Relaxed structures from a DFT study of Ir on Zn's site in ZnInGaO4 (R3m)

They can include metastable forms and reference structures, such as a clean host or a free molecule. Learned potentials proposed many of the starting structures, and made any amorphous part.

A periodic cell (Ga9In9IrO36Zn8, charge +1, atomic moments summing to 1.8 μB), relaxed in r2SCAN:
63
Lattice="-4.966 -8.6013 0 4.966 -8.6013 0 -1.6553 -4.7785 8.5883" pbc="T T T"
Ir 4.841 -8.53 0.142
O 0.063 -15.146 0.542
O 3.218 -9.689 0.541
O 1.671 -6.698 0.542
O -1.663 -12.413 0.558
O 1.647 -12.42 0.563
O -3.25 -9.593 0.556
O -0.014 -9.559 0.556
O -1.629 -6.69 0.565
O 0.013 -3.843 0.567
O -0.045 -17.178 2.24
O -1.647 -14.332 2.487
O 1.679 -14.328 2.52
Ga -1.653 -12.418 2.52
Ga 1.655 -12.424 2.536
O -3.318 -11.475 2.533
O 0.006 -11.471 2.509
O 3.316 -11.492 2.526
Ga -3.282 -9.573 2.528
Ga -0.003 -9.561 2.52
O -1.652 -8.59 2.527
O 1.658 -8.609 2.482
Ga -1.635 -6.681 2.541
Ga 1.667 -6.695 2.521
O 0.02 -5.744 2.512
Ga 0.003 -3.843 2.541
Ga 0.015 -15.222 2.563
Ga 3.26 -9.603 2.563
O -3.371 -9.521 4.44
O -1.62 -18.133 4.466
O -3.302 -15.297 4.47
O -0.002 -15.336 4.465
O -4.991 -12.442 4.501
O -1.653 -12.431 4.467
O 1.66 -12.43 4.492
O 0.006 -9.555 4.466
O -1.654 -6.658 4.498
In -1.667 -14.335 5.542
In -3.314 -11.469 5.513
In -0.005 -11.466 5.54
In 3.303 -11.458 5.549
In -1.656 -8.596 5.513
In 1.647 -8.589 5.543
In -0.008 -17.196 5.611
In 1.641 -14.337 5.552
In 0.006 -5.739 5.573
O -1.668 -16.24 6.619
O -3.316 -13.369 6.602
O -0.014 -13.387 6.597
O -4.959 -10.517 6.599
O -1.674 -10.5 6.584
O 1.656 -10.496 6.595
O -3.302 -7.65 6.6
O -0.012 -7.646 6.603
O -1.693 -4.758 6.685
Zn -3.299 -7.758 8.549
Zn -1.662 -16.244 8.587
Zn -3.284 -13.358 8.559
Zn -0.044 -13.374 8.559
Zn -4.866 -10.471 8.552
Zn -1.635 -10.524 8.558
Zn 1.627 -10.477 8.555
Zn -0.007 -7.68 8.557

A periodic cell (Ga9In9IrO36Zn8, charge +3), relaxed in r2SCAN:
63
Lattice="-4.966 -8.6013 0 4.966 -8.6013 0 -1.6553 -4.7785 8.5883" pbc="T T T"
Zn -3.203 -5.675 0.013
Zn -1.655 -2.986 0.006
Ir 0 -17.212 0.176
O 3.356 -9.508 0.44
O -0.025 -15.369 0.464
O -3.363 -9.537 0.47
O 1.642 -6.685 0.543
O -1.655 -12.414 0.553
O 1.624 -12.403 0.559
O -0.013 -9.575 0.554
O -1.634 -6.7 0.556
O 0.01 -3.843 0.557
O -0.004 -17.212 2.261
O -1.629 -14.351 2.421
O 1.62 -14.353 2.39
O -3.319 -11.443 2.444
O 3.304 -11.432 2.399
O -1.693 -8.62 2.441
O 1.679 -8.628 2.406
Ga -1.656 -12.426 2.523
Ga 1.643 -12.42 2.535
O -0.003 -11.475 2.545
Ga -0.006 -9.569 2.522
Ga -1.656 -6.693 2.534
Ga 1.653 -6.695 2.511
O -0.005 -5.738 2.528
Ga -0.007 -3.83 2.535
Ga -0.009 -15.248 2.642
Ga 3.264 -9.578 2.648
Ga -3.275 -9.589 2.658
O -3.288 -15.313 4.438
O -1.614 -18.136 4.505
O 0 -15.349 4.501
O 1.709 -12.461 4.479
O -5.012 -12.405 4.483
O -1.696 -12.447 4.454
O -3.377 -9.529 4.517
O -0.005 -9.519 4.453
O -1.698 -6.667 4.481
In -0.014 -11.47 5.478
In 0.016 -5.745 5.485
In -1.681 -14.338 5.552
In 1.632 -14.343 5.588
In -3.327 -11.478 5.571
In 3.303 -11.456 5.586
In -1.664 -8.592 5.566
In 1.641 -8.583 5.556
In -0.012 -17.198 5.688
O -1.687 -16.232 6.619
O -3.348 -13.39 6.604
O -0.017 -13.372 6.591
O -1.659 -10.514 6.579
O 1.635 -10.511 6.589
O -0.016 -7.616 6.599
O -4.984 -10.534 6.661
O -3.303 -7.628 6.655
O -1.654 -4.786 6.756
Zn -3.22 -13.336 8.54
Zn -0.123 -13.32 8.534
Zn -1.658 -10.517 8.54
Zn 1.534 -10.443 8.527
Zn -0.002 -7.758 8.533
Zn -1.671 -16.248 8.568

A periodic cell (Ga9In9IrO36Zn8, charge -1), relaxed in r2SCAN:
63
Lattice="-4.966 -8.6013 0 4.966 -8.6013 0 -1.6553 -4.7785 8.5883" pbc="T T T"
Ir 4.545 -8.359 0.164
O -1.643 -12.484 0.521
O 0.059 -9.537 0.521
O 0.226 -15.029 0.575
O 1.673 -12.434 0.554
O 3.199 -9.887 0.577
O -3.178 -9.634 0.559
O -1.6 -6.693 0.564
O 1.609 -6.663 0.573
O 0.028 -3.873 0.565
O -0.116 -17.136 2.249
Ga -3.308 -9.559 2.43
Ga 0.039 -15.206 2.508
O -1.647 -14.334 2.512
Ga -1.66 -12.429 2.479
Ga 1.661 -12.427 2.515
O -3.326 -11.5 2.534
O 0 -11.468 2.461
Ga 0.003 -9.55 2.478
Ga 3.256 -9.634 2.51
O -1.636 -8.573 2.536
O 1.66 -8.607 2.512
Ga -1.623 -6.676 2.543
Ga 1.669 -6.697 2.521
O 0.018 -5.745 2.548
Ga 0.004 -3.858 2.544
O 1.723 -14.311 2.612
O 3.324 -11.54 2.613
O -1.644 -18.146 4.44
O -0.005 -15.308 4.439
O -1.653 -12.415 4.443
O -0.005 -9.564 4.442
O -3.384 -9.515 4.359
O -3.322 -15.284 4.483
O -4.988 -12.461 4.515
O 1.603 -12.394 4.478
O -1.634 -6.652 4.513
In -0.024 -17.188 5.519
In -1.681 -14.333 5.529
In 1.625 -14.32 5.536
In -3.322 -11.463 5.455
In -0.017 -11.458 5.548
In 3.281 -11.45 5.54
In -1.664 -8.593 5.453
In 1.641 -8.58 5.528
In -0.034 -5.716 5.663
O -4.941 -10.493 6.542
O -3.314 -7.677 6.541
O -1.658 -16.245 6.599
O -0.052 -13.386 6.58
O -3.313 -13.348 6.601
O -1.703 -10.483 6.552
O 1.634 -10.463 6.581
O -0.027 -7.66 6.601
O -1.783 -4.705 6.651
Zn -4.79 -10.466 8.482
Zn -1.632 -10.529 8.537
Zn -3.264 -7.822 8.48
Zn -1.648 -16.251 8.583
Zn -3.282 -13.382 8.572
Zn 0.138 -13.35 8.561
Zn 1.697 -10.644 8.562
Zn 0.013 -7.672 8.572

A periodic cell (Ga9In9IrO36Zn8, atomic moments summing to 0.9 μB), relaxed in r2SCAN:
63
Lattice="-4.966 -8.6013 0 4.966 -8.6013 0 -1.6553 -4.7785 8.5883" pbc="T T T"
Ir 4.727 -8.379 0.162
O 0.147 -15 0.549
O -1.664 -12.413 0.543
O 3.22 -9.814 0.533
O -0.016 -9.551 0.536
O 1.684 -6.715 0.537
O 1.663 -12.423 0.558
O -3.285 -9.619 0.557
O -1.614 -6.701 0.555
O 0.021 -3.886 0.557
O -0.091 -17.12 2.266
Ga 0.031 -15.185 2.537
O -1.652 -14.321 2.489
Ga -1.659 -12.412 2.504
Ga 1.665 -12.422 2.521
O -3.326 -11.485 2.529
O 0.005 -11.47 2.486
Ga -3.315 -9.565 2.475
Ga -0.009 -9.559 2.498
Ga 3.263 -9.625 2.512
O -1.658 -8.593 2.518
O 1.658 -8.619 2.477
Ga -1.627 -6.688 2.531
Ga 1.68 -6.708 2.518
O 0.031 -5.763 2.509
Ga 0.008 -3.863 2.533
O 1.713 -14.315 2.568
O 3.33 -11.521 2.57
O -1.636 -18.145 4.433
O -0.001 -9.559 4.448
O -3.375 -9.525 4.389
O -3.307 -15.296 4.473
O 0.001 -15.302 4.451
O -4.981 -12.461 4.496
O -1.655 -12.424 4.456
O 1.63 -12.409 4.482
O -1.637 -6.665 4.494
In -0.014 -17.193 5.543
In -1.669 -14.334 5.543
In -3.319 -11.465 5.485
In -0.007 -11.466 5.546
In 3.301 -11.459 5.538
In -1.665 -8.604 5.482
In 1.65 -8.593 5.532
In 1.647 -14.326 5.554
In -0.024 -5.727 5.616
O -1.658 -16.248 6.603
O -3.318 -13.368 6.596
O -0.029 -13.387 6.593
O -4.945 -10.496 6.555
O -1.681 -10.502 6.569
O 1.648 -10.481 6.583
O -3.309 -7.677 6.554
O -0.015 -7.659 6.591
O -1.737 -4.717 6.66
Zn -4.809 -10.453 8.5
Zn -3.274 -7.803 8.502
Zn -1.649 -16.25 8.584
Zn -3.334 -13.385 8.56
Zn 0.021 -13.417 8.564
Zn -1.612 -10.559 8.55
Zn 1.661 -10.494 8.552
Zn -0.018 -7.671 8.556

A periodic cell (Ga9In9IrO36Zn8, charge +2, atomic moments summing to 0.9 μB), relaxed in r2SCAN:
63
Lattice="-4.966 -8.6013 0 4.966 -8.6013 0 -1.6553 -4.7785 8.5883" pbc="T T T"
Ir -0.007 -17.079 0.179
O 0.015 -15.159 0.485
O -3.422 -9.631 0.522
O -0.015 -9.572 0.548
O 3.403 -9.637 0.515
O 1.667 -6.705 0.539
O -1.672 -12.394 0.561
O 1.654 -12.391 0.564
O -1.658 -6.711 0.553
O 0.002 -3.884 0.571
O 0 -17.124 2.261
O -1.689 -8.625 2.441
O 1.682 -8.633 2.413
O -1.647 -14.329 2.454
O 1.658 -14.324 2.462
Ga -1.658 -12.417 2.536
Ga 1.66 -12.412 2.542
O -3.323 -11.474 2.513
O 0.002 -11.479 2.521
O 3.322 -11.469 2.499
Ga -0.004 -9.572 2.514
Ga -1.658 -6.698 2.532
Ga 1.665 -6.702 2.516
O 0.003 -5.768 2.515
Ga -0.002 -3.859 2.542
Ga 0.004 -15.19 2.618
Ga -3.3 -9.591 2.589
Ga 3.297 -9.586 2.578
O -0.001 -9.533 4.446
O -1.603 -18.119 4.464
O -3.288 -15.305 4.454
O 0.004 -15.313 4.498
O -4.992 -12.443 4.494
O -1.664 -12.443 4.48
O 1.683 -12.442 4.495
O -3.367 -9.527 4.472
O -1.677 -6.67 4.486
In -3.32 -11.48 5.543
In -0.003 -11.467 5.522
In 3.314 -11.442 5.544
In -1.659 -8.597 5.536
In 1.651 -8.586 5.535
In 0.007 -5.746 5.536
In -0.002 -17.185 5.633
In -1.666 -14.335 5.576
In 1.654 -14.33 5.589
O -1.673 -16.244 6.622
O -3.337 -13.391 6.623
O 0.003 -13.379 6.625
O -4.962 -10.511 6.61
O -1.665 -10.509 6.581
O 1.65 -10.491 6.581
O -3.295 -7.639 6.623
O -0.012 -7.64 6.595
O -1.656 -4.725 6.732
Zn 1.561 -10.43 8.532
Zn -0.033 -7.752 8.536
Zn -1.665 -16.256 8.582
Zn -3.293 -13.381 8.576
Zn -0.039 -13.385 8.582
Zn -1.655 -10.561 8.552
Zn -4.854 -10.43 8.553
Zn -3.281 -7.756 8.566

A periodic cell (Ga9In9IrO36Zn8, atomic moments summing to 1 μB), relaxed in r2SCAN:
63
Lattice="-4.966 -8.6013 0 4.966 -8.6013 0 -1.6553 -4.7785 8.5883" pbc="T T T"
Zn 0.006 -11.491 0.023
Ir 4.652 -8.433 0.165
O 0.166 -15.126 0.574
O -1.633 -12.502 0.558
O 1.677 -12.456 0.573
O 3.244 -9.811 0.574
O -3.086 -9.711 0.613
O 0.059 -9.568 0.56
O -1.597 -6.724 0.589
O 1.639 -6.702 0.584
O 0.037 -3.886 0.59
O -0.069 -17.176 2.26
O -1.631 -14.371 2.517
Ga -1.641 -12.457 2.512
Ga 1.667 -12.45 2.547
O 0.016 -11.493 2.49
Ga -3.264 -9.602 2.478
Ga 0.023 -9.576 2.513
O 1.687 -8.633 2.514
Ga 0.042 -15.243 2.57
O 1.713 -14.345 2.582
O -3.308 -11.534 2.596
O 3.331 -11.539 2.586
Ga 3.282 -9.644 2.568
O -1.613 -8.598 2.598
Ga -1.611 -6.702 2.563
Ga 1.679 -6.722 2.551
O 0.033 -5.77 2.559
Ga 0.017 -3.879 2.566
O -3.372 -9.54 4.406
O -1.616 -18.164 4.478
O -3.304 -15.314 4.506
O 0.009 -15.349 4.478
O -4.994 -12.482 4.534
O -1.629 -12.457 4.472
O 1.638 -12.434 4.501
O 0.028 -9.592 4.472
O -1.636 -6.664 4.533
In -3.307 -11.488 5.48
In -1.652 -8.622 5.478
In 0 -17.221 5.595
In -1.659 -14.36 5.562
In 1.639 -14.349 5.567
In -0.001 -11.488 5.57
In 3.299 -11.476 5.565
In 1.66 -8.612 5.563
In -0.009 -5.748 5.657
O -1.65 -16.268 6.634
O -3.3 -13.375 6.613
O -0.023 -13.411 6.611
O -4.936 -10.535 6.591
O -1.682 -10.514 6.577
O 1.655 -10.505 6.608
O -3.293 -7.687 6.589
O -0.015 -7.686 6.613
O -1.756 -4.738 6.687
Zn -4.804 -10.497 8.536
Zn -3.263 -7.819 8.534
Zn -3.256 -13.406 8.578
Zn 0.071 -13.382 8.582
Zn -1.624 -10.55 8.556
Zn 1.669 -10.608 8.578
Zn 0.028 -7.715 8.579

A periodic cell (Ga25In25IrO100Zn24, charge +1, atomic moments summing to 1.8 μB), relaxed in r2SCAN:
175
Lattice="-8.2766 -4.7785 8.5883 0 9.557 8.5883 -8.2766 4.7785 -8.5883" pbc="T T T"
O -8.325 4.805 -6.359
Ga -6.589 3.804 -6.063
Ga -9.983 3.77 -6.036
Ga -8.257 6.76 -6.036
O -9.889 3.839 -4.132
O -6.678 3.855 -4.15
O -8.269 6.643 -4.132
In -13.239 1.91 -3.056
In -6.626 1.91 -3.05
In -3.313 1.912 -3.051
In -4.968 4.782 -3.05
In -8.275 10.509 -3.056
In -9.929 1.902 -3.038
In -11.583 4.778 -3.038
In -8.275 4.777 -2.973
In -9.929 7.642 -3.039
In -6.612 7.646 -3.038
O -11.576 2.87 -1.988
O -8.274 2.858 -1.974
O -4.979 2.874 -1.996
O -9.934 5.735 -1.971
O -6.613 5.736 -1.973
O -8.274 8.589 -1.988
Zn -13.198 0.012 -0.022
Zn -14.788 2.941 -0.048
Zn -11.558 2.872 -0.014
Zn -8.266 2.86 -0.001
Zn -4.965 2.866 -0.02
Zn -9.929 5.732 0.002
Zn -6.61 5.728 0
Zn -8.267 8.573 -0.014
Zn -9.941 11.336 -0.048
Zn -6.61 11.424 -0.023
Ir -0.12 0.068 0.135
O -3.295 1.903 0.546
O -8.271 4.775 0.549
O -13.22 1.912 0.555
O -9.921 1.905 0.554
O -6.609 1.904 0.552
O -11.587 4.778 0.555
O -4.954 4.771 0.552
O -9.931 7.645 0.555
O -6.61 7.64 0.554
O -8.266 10.492 0.555
Ga -11.578 -0.958 2.525
Ga -8.276 -0.956 2.523
Ga -4.977 -0.964 2.522
O -13.236 0.003 2.505
O -9.929 0 2.511
O -6.62 -0.001 2.508
O -3.309 -0.012 2.476
Ga -13.227 1.915 2.529
Ga -9.924 1.911 2.526
Ga -6.614 1.91 2.523
Ga -3.301 1.906 2.522
O -14.875 2.885 2.509
O -11.578 2.867 2.506
O -8.268 2.864 2.505
O -4.951 2.858 2.498
O -1.644 2.871 2.479
Ga -14.887 4.798 2.527
Ga -11.581 4.778 2.528
Ga -8.271 4.775 2.526
Ga -4.961 4.772 2.523
Ga -1.654 4.791 2.522
O -13.231 5.738 2.515
O -9.926 5.73 2.506
O -6.614 5.728 2.505
O -3.309 5.733 2.508
Ga -13.243 7.646 2.53
Ga -9.928 7.639 2.528
Ga -6.617 7.639 2.526
Ga -3.31 7.645 2.523
O -11.585 8.588 2.515
O -8.272 8.592 2.506
O -4.965 8.598 2.51
Ga -11.599 10.492 2.527
Ga -8.272 10.497 2.529
Ga -4.96 10.506 2.525
O -9.936 11.438 2.509
O -6.621 11.461 2.505
O -11.592 -0.955 4.474
O -4.952 -0.954 4.468
O -8.274 -0.95 4.475
O -13.241 1.912 4.476
O -9.928 1.914 4.476
O -6.613 1.914 4.473
O -3.294 1.9 4.467
O -14.897 4.778 4.478
O -11.585 4.778 4.478
O -8.274 4.776 4.476
O -4.965 4.769 4.473
O -1.651 4.765 4.469
O -13.249 7.648 4.483
O -9.93 7.643 4.478
O -6.622 7.64 4.476
O -3.315 7.64 4.475
O -11.587 10.511 4.478
O -8.277 10.51 4.476
O -4.97 10.516 4.474
In -8.282 -2.849 5.545
In -9.932 0.009 5.543
In -6.616 0.009 5.537
In -4.962 2.864 5.546
In -13.237 5.735 5.548
In -3.316 5.724 5.537
In -11.586 8.595 5.548
In -4.974 8.596 5.543
In -1.674 8.596 5.545
In -11.58 2.87 5.553
In -8.272 2.869 5.551
In -9.928 5.731 5.552
In -6.621 5.729 5.551
In -14.896 8.6 5.568
In -8.276 8.593 5.553
O -9.937 -1.907 6.603
O -6.608 -1.906 6.591
O -11.59 0.954 6.605
O -8.27 0.953 6.606
O -4.957 0.953 6.607
O -13.242 3.825 6.609
O -9.928 3.822 6.611
O -6.615 3.818 6.609
O -3.304 3.816 6.606
O -14.906 6.69 6.61
O -11.589 6.69 6.611
O -8.274 6.686 6.612
O -4.961 6.685 6.606
O -1.654 6.675 6.591
O -13.247 9.563 6.61
O -9.934 9.555 6.609
O -6.622 9.56 6.605
O -3.317 9.559 6.604
Zn -9.958 -1.869 8.556
Zn -11.586 0.964 8.573
Zn -8.271 0.972 8.573
Zn -4.951 0.974 8.577
Zn -13.233 3.818 8.578
Zn -9.928 3.825 8.578
Zn -6.625 3.825 8.576
Zn -3.319 3.799 8.577
Zn -11.578 6.684 8.578
Zn -8.277 6.685 8.578
Zn -4.978 6.676 8.573
Zn -9.923 9.551 8.578
Zn -6.628 9.552 8.573
Zn -3.361 9.558 8.557
O -8.201 -2.726 9.119
O -9.925 0.017 9.143
O -6.61 0.032 9.147
O -11.581 2.868 9.145
O -4.974 2.871 9.149
O -13.232 5.728 9.146
O -9.929 5.732 9.149
O -3.333 5.708 9.147
O -1.741 8.464 9.118
O -14.834 8.565 9.144
O -11.576 8.595 9.146
O -8.275 8.595 9.145
O -4.978 8.586 9.143
O -8.277 2.873 9.151
O -6.627 5.731 9.151
O -8.272 0.965 11.11
Ga -8.276 2.877 11.118
O -9.932 3.822 11.107
O -6.62 3.821 11.106
Ga -9.928 5.732 11.115
Ga -6.629 5.728 11.118
O -11.583 6.687 11.104
O -8.276 6.69 11.108
O -4.972 6.681 11.11
O -8.277 2.894 13.084
O -9.921 5.728 13.075
O -6.645 5.721 13.084
O -8.318 4.802 15.276

A periodic cell (Ga25In25IrO100Zn24, charge +3), relaxed in r2SCAN:
175
Lattice="-8.2766 -4.7785 8.5883 0 9.557 8.5883 -8.2766 4.7785 -8.5883" pbc="T T T"
Ir -8.275 4.777 -8.429
O -8.276 4.775 -6.337
Ga -9.973 3.801 -5.929
Ga -6.578 3.799 -5.93
Ga -8.277 6.737 -5.938
O -9.878 3.854 -4.07
O -6.676 3.856 -4.07
O -8.275 6.628 -4.077
In -13.233 1.921 -3.078
In -3.323 1.919 -3.079
In -8.278 10.501 -3.078
In -9.925 1.903 -2.99
In -6.628 1.902 -2.994
In -11.593 4.792 -2.993
In -4.96 4.791 -2.994
In -9.944 7.646 -2.997
In -6.61 7.646 -2.993
In -8.276 4.78 -2.873
O -11.587 2.87 -1.979
O -4.967 2.869 -1.979
O -8.277 8.602 -1.98
O -8.276 2.847 -1.936
O -9.95 5.747 -1.938
O -6.602 5.747 -1.937
Zn -13.089 0.057 -0.076
Zn -3.467 0.066 -0.07
Zn -14.764 2.971 -0.06
Zn -1.793 2.974 -0.073
Zn -9.954 11.31 -0.059
Zn -6.593 11.308 -0.076
Zn -11.554 2.887 -0.004
Zn -8.276 2.858 0.042
Zn -5.002 2.889 -0.005
Zn -9.941 5.741 0.041
Zn -6.612 5.741 0.041
Zn -8.277 8.565 -0.005
O -13.238 1.907 0.54
O -3.315 1.915 0.542
O -8.277 4.78 0.549
O -8.271 10.514 0.54
O -9.94 1.892 0.554
O -6.613 1.893 0.556
O -11.609 4.783 0.553
O -4.945 4.783 0.555
O -9.945 7.665 0.554
O -6.608 7.664 0.554
O -13.274 -0.024 2.421
O -3.277 -0.023 2.415
O -14.936 2.85 2.401
O -1.619 2.852 2.417
O -9.935 11.513 2.405
O -6.616 11.509 2.422
Ga -11.578 -0.966 2.523
Ga -8.276 -0.959 2.524
Ga -4.974 -0.965 2.522
O -9.936 -0.007 2.507
O -6.616 -0.006 2.507
Ga -13.246 1.908 2.523
Ga -9.934 1.909 2.523
Ga -6.618 1.909 2.525
Ga -3.306 1.91 2.524
O -11.601 2.86 2.493
O -8.276 2.864 2.487
O -4.952 2.86 2.496
Ga -14.903 4.792 2.52
Ga -11.591 4.779 2.523
Ga -8.276 4.779 2.525
Ga -4.961 4.779 2.525
Ga -1.65 4.793 2.522
O -13.25 5.734 2.506
O -9.935 5.737 2.486
O -6.617 5.737 2.487
O -3.302 5.735 2.506
Ga -13.245 7.649 2.522
Ga -3.306 7.649 2.524
Ga -9.933 7.65 2.523
Ga -6.619 7.651 2.523
O -11.589 8.61 2.507
O -8.276 8.619 2.493
O -4.961 8.61 2.507
Ga -11.601 10.512 2.521
Ga -8.275 10.519 2.524
Ga -4.952 10.512 2.522
O -11.622 -0.935 4.464
O -8.276 -0.942 4.474
O -4.93 -0.934 4.464
O -13.278 1.896 4.455
O -9.938 1.921 4.463
O -6.617 1.919 4.465
O -3.277 1.893 4.456
O -14.901 4.737 4.46
O -1.655 4.74 4.463
O -11.583 4.772 4.463
O -8.277 4.781 4.463
O -4.97 4.773 4.465
O -13.23 7.64 4.47
O -9.923 7.648 4.464
O -6.631 7.648 4.463
O -3.321 7.641 4.475
O -11.551 10.538 4.462
O -5.001 10.534 4.464
O -8.28 10.554 4.456
In -8.275 -2.836 5.535
In -9.935 0.021 5.522
In -6.618 0.019 5.526
In -11.584 2.871 5.535
In -8.278 2.877 5.539
In -4.97 2.871 5.534
In -13.229 5.724 5.52
In -9.926 5.732 5.541
In -6.629 5.733 5.539
In -3.324 5.724 5.526
In -14.873 8.589 5.521
In -11.57 8.596 5.52
In -8.277 8.598 5.535
In -4.984 8.596 5.523
In -1.681 8.587 5.536
O -9.942 -1.905 6.588
O -6.611 -1.904 6.596
O -11.58 0.967 6.607
O -8.278 0.959 6.592
O -4.973 0.968 6.608
O -13.232 3.828 6.607
O -9.934 3.824 6.601
O -6.621 3.824 6.598
O -3.322 3.825 6.607
O -14.898 6.682 6.584
O -11.588 6.691 6.592
O -8.278 6.693 6.601
O -4.968 6.691 6.593
O -1.655 6.68 6.596
O -9.93 9.547 6.608
O -6.627 9.548 6.608
O -13.234 9.563 6.584
O -3.321 9.565 6.589
Zn -11.55 6.669 8.55
Zn -11.589 0.99 8.576
Zn -8.277 1 8.55
Zn -4.964 0.991 8.576
Zn -13.217 3.81 8.576
Zn -9.924 3.829 8.563
Zn -6.631 3.829 8.559
Zn -3.336 3.809 8.575
Zn -8.277 6.681 8.563
Zn -5.004 6.67 8.551
Zn -9.906 9.543 8.577
Zn -6.649 9.544 8.577
O -8.284 -2.934 9.022
O -14.948 8.633 9.022
O -1.604 8.642 9.015
O -9.917 0.023 9.139
O -6.636 0.027 9.138
O -13.216 5.74 9.14
O -3.339 5.738 9.139
O -11.578 8.578 9.14
O -8.278 8.583 9.15
O -4.977 8.579 9.139
O -11.571 2.88 9.15
O -8.276 2.881 9.15
O -4.984 2.881 9.15
O -9.922 5.73 9.151
O -6.632 5.728 9.15
O -8.276 0.973 11.122
Ga -8.277 2.882 11.114
O -9.929 3.825 11.122
O -6.623 3.825 11.128
Ga -9.92 5.728 11.116
Ga -6.633 5.729 11.113
O -11.573 6.683 11.124
O -8.277 6.688 11.122
O -4.98 6.683 11.122
O -8.28 2.895 13.095
O -9.907 5.721 13.098
O -6.646 5.726 13.095
O -8.274 4.779 15.334

A periodic cell (Ga25In25IrO100Zn24, atomic moments summing to 1 μB), relaxed in r2SCAN:
175
Lattice="-8.2766 -4.7785 8.5883 0 9.557 8.5883 -8.2766 4.7785 -8.5883" pbc="T T T"
O -8.362 4.826 -6.365
Ga -6.581 3.797 -6.12
Ga -9.973 3.751 -6.046
Ga -8.238 6.758 -6.045
O -6.678 3.853 -4.187
O -9.894 3.822 -4.132
O -8.259 6.653 -4.131
In -13.243 1.908 -3.063
In -6.626 1.903 -3.089
In -11.577 4.775 -3.051
In -4.964 4.782 -3.088
In -9.926 7.633 -3.051
In -8.276 10.51 -3.063
In -9.926 1.893 -3.046
In -3.316 1.912 -3.046
In -8.271 4.772 -3.005
In -6.606 7.645 -3.045
O -11.571 2.869 -1.997
O -8.265 2.856 -1.99
O -4.996 2.881 -2.019
O -9.926 5.728 -1.982
O -6.609 5.724 -1.989
O -8.273 8.581 -1.996
Zn -14.744 2.944 -0.063
Zn -9.924 11.293 -0.063
Zn -3.268 0.025 -0.025
Zn -1.657 2.812 -0.026
Zn -11.542 2.87 -0.022
Zn -8.259 2.858 -0.017
Zn -4.982 2.874 -0.041
Zn -9.925 5.727 -0.008
Zn -6.607 5.719 -0.016
Zn -13.219 5.754 -0.015
Zn -11.596 8.566 -0.015
Zn -8.261 8.554 -0.021
Zn -6.606 11.428 -0.008
Ir -0.327 0.188 0.135
O -8.269 4.771 0.547
O -13.187 1.917 0.557
O -9.908 1.908 0.553
O -6.613 1.905 0.552
O -3.351 1.932 0.556
O -11.581 4.777 0.554
O -4.958 4.771 0.552
O -9.932 7.635 0.555
O -6.61 7.622 0.553
O -8.257 10.456 0.557
Ga -11.57 -0.954 2.52
Ga -8.266 -0.956 2.523
Ga -4.961 -0.962 2.507
O -13.207 0.026 2.549
O -9.912 0.005 2.514
O -6.609 -0.002 2.507
O -3.297 -0.014 2.481
Ga -13.209 1.922 2.528
Ga -9.915 1.911 2.528
Ga -6.612 1.909 2.522
Ga -3.304 1.905 2.513
O -14.848 2.897 2.54
O -11.558 2.876 2.513
O -8.263 2.865 2.509
O -4.962 2.862 2.524
O -1.64 2.859 2.483
Ga -14.879 4.8 2.527
Ga -11.577 4.779 2.531
Ga -8.269 4.772 2.527
Ga -4.96 4.768 2.522
Ga -1.649 4.774 2.507
O -13.223 5.741 2.521
O -9.921 5.724 2.507
O -6.615 5.719 2.509
O -3.305 5.72 2.507
Ga -13.248 7.646 2.541
Ga -9.93 7.631 2.532
Ga -6.614 7.627 2.528
Ga -3.306 7.633 2.523
O -11.586 8.577 2.521
O -8.272 8.566 2.514
O -4.962 8.578 2.514
Ga -11.598 10.482 2.526
Ga -8.271 10.472 2.528
Ga -4.961 10.493 2.52
O -9.935 11.406 2.54
O -6.629 11.421 2.55
O -11.576 -0.961 4.471
O -4.946 -0.954 4.459
O -8.269 -0.949 4.473
O -13.227 1.927 4.483
O -9.924 1.917 4.481
O -6.616 1.91 4.475
O -3.295 1.899 4.462
O -14.896 4.786 4.48
O -11.585 4.781 4.484
O -8.276 4.775 4.48
O -4.965 4.77 4.475
O -1.649 4.755 4.46
O -9.936 7.637 4.484
O -6.624 7.631 4.48
O -3.315 7.632 4.473
O -13.268 7.657 4.495
O -11.596 10.502 4.479
O -8.285 10.486 4.482
O -4.958 10.502 4.471
In -8.291 -2.847 5.545
In -9.93 0.01 5.548
In -6.611 0.004 5.531
In -4.958 2.859 5.541
In -3.312 5.719 5.531
In -4.976 8.59 5.547
In -1.682 8.6 5.546
In -11.579 2.871 5.562
In -8.27 2.866 5.555
In -13.242 5.741 5.555
In -9.933 5.731 5.559
In -6.62 5.725 5.554
In -14.92 8.61 5.623
In -11.596 8.592 5.555
In -8.278 8.588 5.562
O -9.943 -1.892 6.598
O -6.601 -1.9 6.58
O -11.591 0.951 6.604
O -8.264 0.953 6.609
O -4.951 0.95 6.603
O -13.242 3.826 6.612
O -9.925 3.822 6.619
O -6.611 3.814 6.614
O -3.302 3.808 6.602
O -14.915 6.678 6.612
O -11.591 6.689 6.621
O -8.275 6.679 6.618
O -4.96 6.676 6.608
O -1.657 6.662 6.58
O -9.937 9.55 6.612
O -13.245 9.573 6.612
O -6.622 9.558 6.603
O -3.335 9.553 6.599
Zn -11.571 0.933 8.571
Zn -8.274 0.951 8.576
Zn -13.226 3.794 8.581
Zn -9.928 3.82 8.587
Zn -6.625 3.823 8.583
Zn -11.594 6.69 8.593
Zn -8.275 6.684 8.586
Zn -4.963 6.686 8.575
Zn -13.204 9.558 8.58
Zn -9.902 9.552 8.58
Zn -6.598 9.551 8.57
O -8.123 -2.681 9.134
O -9.918 -0.023 9.133
O -6.596 0.036 9.148
O -11.573 2.844 9.144
O -8.276 2.861 9.148
O -13.222 5.69 9.148
O -9.929 5.73 9.149
O -6.618 5.733 9.148
O -3.331 5.69 9.147
O -1.74 8.372 9.133
O -11.542 8.602 9.148
O -8.253 8.596 9.144
O -4.942 8.597 9.133
O -4.973 2.868 9.153
O -14.681 8.472 9.192
O -8.27 0.961 11.108
Ga -8.275 2.872 11.121
O -9.932 3.818 11.101
O -6.622 3.821 11.091
Ga -9.933 5.733 11.115
Ga -6.627 5.727 11.121
O -11.589 6.688 11.095
O -8.274 6.689 11.102
O -4.969 6.678 11.109
O -8.275 2.896 13.086
O -9.939 5.735 13.061
O -6.649 5.714 13.085
O -8.379 4.835 15.253
